Relaxed structures: WMo5N3

One point defect at a time was put into WMo5N3: N vacancy (site 3 of 3); Mo vacancy (site 1 of 5); Mo-on-W antisite. The perfect cell has 36 atoms. Its lattice was held, and the atoms relaxed.

A neutral N vacancy (site 3 of 3) in WMo5N3 (P3m1), 36-atom cell, relaxed in r2SCAN:
{"group": "P3m1", "cell": {"a": 5.758, "c": 15.007}, "sites": [["Mo", "1a", 0, 0, 0.4224], ["Mo", "1a", 0, 0, 0.9095], ["Mo", "1b", "1/3", "2/3", 0.2424], ["Mo", "1b", "1/3", "2/3", 0.7587], ["Mo", "1c", "2/3", "1/3", 0.0905], ["Mo", "3d", 0.0023, 0.5012, 0.4255], ["Mo", "3d", 0.1668, 0.3336, 0.0897], ["Mo", "3d", 0.3216, 0.1608, 0.7525], ["Mo", "3d", 0.3338, 0.1669, 0.2436], ["Mo", "3d", 0.5011, 0.0021, 0.9079], ["N", "1b", "1/3", "2/3", 0.9978], ["N", "1c", "2/3", "1/3", 0.3358], ["N", "3d", 0.0012, 0.5006, 0.6664], ["N", "3d", 0.1677, 0.3353, 0.3333], ["N", "3d", 0.3344, 0.1672, 0.0001], ["W", "1c", "2/3", "1/3", 0.5761], ["W", "3d", 0.1614, 0.3228, 0.5812]]}

A neutral N vacancy (site 3 of 3) in WMo5N3 (P3m1), 36-atom cell, relaxed in PBEsol:
{"group": "P3m1", "cell": {"a": 5.745, "c": 14.825}, "sites": [["Mo", "1a", 0, 0, 0.4219], ["Mo", "1a", 0, 0, 0.91], ["Mo", "1b", "1/3", "2/3", 0.2428], ["Mo", "1b", "1/3", "2/3", 0.7578], ["Mo", "1c", "2/3", "1/3", 0.09], ["Mo", "3d", 0.0024, 0.5012, 0.4247], ["Mo", "3d", 0.1667, 0.3334, 0.0892], ["Mo", "3d", 0.3234, 0.1617, 0.7525], ["Mo", "3d", 0.3337, 0.1668, 0.244], ["Mo", "3d", 0.5011, 0.0022, 0.9085], ["N", "1b", "1/3", "2/3", 0.998], ["N", "1c", "2/3", "1/3", 0.3354], ["N", "3d", 0.0012, 0.5006, 0.6668], ["N", "3d", 0.1678, 0.3356, 0.3333], ["N", "3d", 0.3346, 0.1673, 0.9999], ["W", "1c", "2/3", "1/3", 0.5769], ["W", "3d", 0.1618, 0.3236, 0.5812]]}

A neutral Mo vacancy (site 1 of 5) in WMo5N3 (P3m1), 36-atom cell, relaxed in r2SCAN:
{"group": "P3m1", "cell": {"a": 5.758, "c": 15.007}, "sites": [["Mo", "1a", 0, 0, 0.421], ["Mo", "1a", 0, 0, 0.9126], ["Mo", "1b", "1/3", "2/3", 0.7583], ["Mo", "1c", "2/3", "1/3", 0.0962], ["Mo", "3d", 0.0004, 0.5002, 0.9104], ["Mo", "3d", 0.0041, 0.502, 0.4186], ["Mo", "3d", 0.1668, 0.3335, 0.0922], ["Mo", "3d", 0.3177, 0.1589, 0.245], ["Mo", "3d", 0.3324, 0.1662, 0.7582], ["N", "1a", 0, 0, 0.6656], ["N", "1b", "1/3", "2/3", 0.9979], ["N", "1c", "2/3", "1/3", 0.3305], ["N", "3d", 0.1661, 0.3322, 0.3337], ["N", "3d", 0.3348, 0.1674, 0.0027], ["N", "3d", 0.5004, 0.0008, 0.6652], ["W", "1c", "2/3", "1/3", 0.5735], ["W", "3d", 0.1675, 0.335, 0.5744]]}

A neutral Mo vacancy (site 1 of 5) in WMo5N3 (P3m1), 36-atom cell, relaxed in PBEsol:
{"group": "P3m1", "cell": {"a": 5.745, "c": 14.825}, "sites": [["Mo", "1a", 0, 0, 0.7576], ["Mo", "1b", "1/3", "2/3", 0.0955], ["Mo", "1c", "2/3", "1/3", 0.4191], ["Mo", "1c", "2/3", "1/3", 0.9132], ["Mo", "3d", 0.1644, 0.3288, 0.4182], ["Mo", "3d", 0.1664, 0.3329, 0.9111], ["Mo", "3d", 0.3345, 0.1673, 0.0916], ["Mo", "3d", 0.5004, 0.0009, 0.758], ["Mo", "3d", 0.5066, 0.0132, 0.2462], ["N", "1a", 0, 0, 0.999], ["N", "1b", "1/3", "2/3", 0.331], ["N", "1c", "2/3", "1/3", 0.6661], ["N", "3d", 0.0023, 0.5012, 0.0027], ["N", "3d", 0.1673, 0.3347, 0.6655], ["N", "3d", 0.3317, 0.1658, 0.3328], ["W", "1b", "1/3", "2/3", 0.5735], ["W", "3d", 0.3318, 0.1659, 0.5746]]}

A neutral Mo-on-W antisite in WMo5N3 (P3m1), 36-atom cell, relaxed in r2SCAN:
{"group": "P3m1", "cell": {"a": 5.758, "c": 15.007}, "sites": [["Mo", "1a", 0, 0, 0.2425], ["Mo", "1a", 0, 0, 0.7591], ["Mo", "1b", "1/3", "2/3", 0.0906], ["Mo", "1b", "1/3", "2/3", 0.5761], ["Mo", "1c", "2/3", "1/3", 0.4233], ["Mo", "1c", "2/3", "1/3", 0.9098], ["Mo", "3d", 0.0002, 0.5001, 0.2427], ["Mo", "3d", 0.0002, 0.5001, 0.7578], ["Mo", "3d", 0.1664, 0.3328, 0.4233], ["Mo", "3d", 0.1667, 0.3335, 0.9099], ["Mo", "3d", 0.3333, 0.1666, 0.0905], ["N", "1a", 0, 0, 0.0003], ["N", "1b", "1/3", "2/3", 0.3331], ["N", "1c", "2/3", "1/3", 0.6659], ["N", "3d", 0.1652, 0.3304, 0.6664], ["N", "3d", 0.3329, 0.1665, 0.3331], ["N", "3d", 0.5, 0, 0.0003], ["W", "3d", 0.3318, 0.1659, 0.5757]]}

A neutral Mo-on-W antisite in WMo5N3 (P3m1), 36-atom cell, relaxed in PBEsol:
{"group": "P3m1", "cell": {"a": 5.745, "c": 14.825}, "sites": [["Mo", "1a", 0, 0, 0.0902], ["Mo", "1a", 0, 0, 0.5766], ["Mo", "1b", "1/3", "2/3", 0.4227], ["Mo", "1b", "1/3", "2/3", 0.9103], ["Mo", "1c", "2/3", "1/3", 0.2428], ["Mo", "1c", "2/3", "1/3", 0.7587], ["Mo", "3d", 0.1665, 0.3331, 0.7575], ["Mo", "3d", 0.1666, 0.3332, 0.2431], ["Mo", "3d", 0.3332, 0.1666, 0.9104], ["Mo", "3d", 0.3337, 0.1668, 0.4227], ["Mo", "3d", 0.5, 0, 0.0901], ["N", "1a", 0, 0, 0.333], ["N", "1b", "1/3", "2/3", 0.6664], ["N", "1c", "2/3", "1/3", 0.0003], ["N", "3d", 0.1667, 0.3334, 0.0003], ["N", "3d", 0.3359, 0.168, 0.6668], ["N", "3d", 0.5002, 0.0005, 0.333], ["W", "3d", 0.5007, 0.0013, 0.5759]]}

A neutral Mo-on-W antisite in WMo5N3 (P3m1), 36-atom cell, relaxed in r2SCAN+SOC:
{"group": "P3m1", "cell": {"a": 5.757, "c": 15.013}, "sites": [["Mo", "1a", 0, 0, 0.0906], ["Mo", "1a", 0, 0, 0.5761], ["Mo", "1b", "1/3", "2/3", 0.4233], ["Mo", "1b", "1/3", "2/3", 0.9098], ["Mo", "1c", "2/3", "1/3", 0.2425], ["Mo", "1c", "2/3", "1/3", 0.7591], ["Mo", "3d", 0.1666, 0.3331, 0.7579], ["Mo", "3d", 0.1666, 0.3332, 0.2427], ["Mo", "3d", 0.3332, 0.1666, 0.9099], ["Mo", "3d", 0.3338, 0.1669, 0.4233], ["Mo", "3d", 0.5, 0, 0.0905], ["N", "1a", 0, 0, 0.3332], ["N", "1b", "1/3", "2/3", 0.666], ["N", "1c", "2/3", "1/3", 0.0003], ["N", "3d", 0.1667, 0.3333, 0.0003], ["N", "3d", 0.3364, 0.1682, 0.6664], ["N", "3d", 0.5002, 0.0004, 0.3331], ["W", "3d", 0.5007, 0.0015, 0.5757]]}
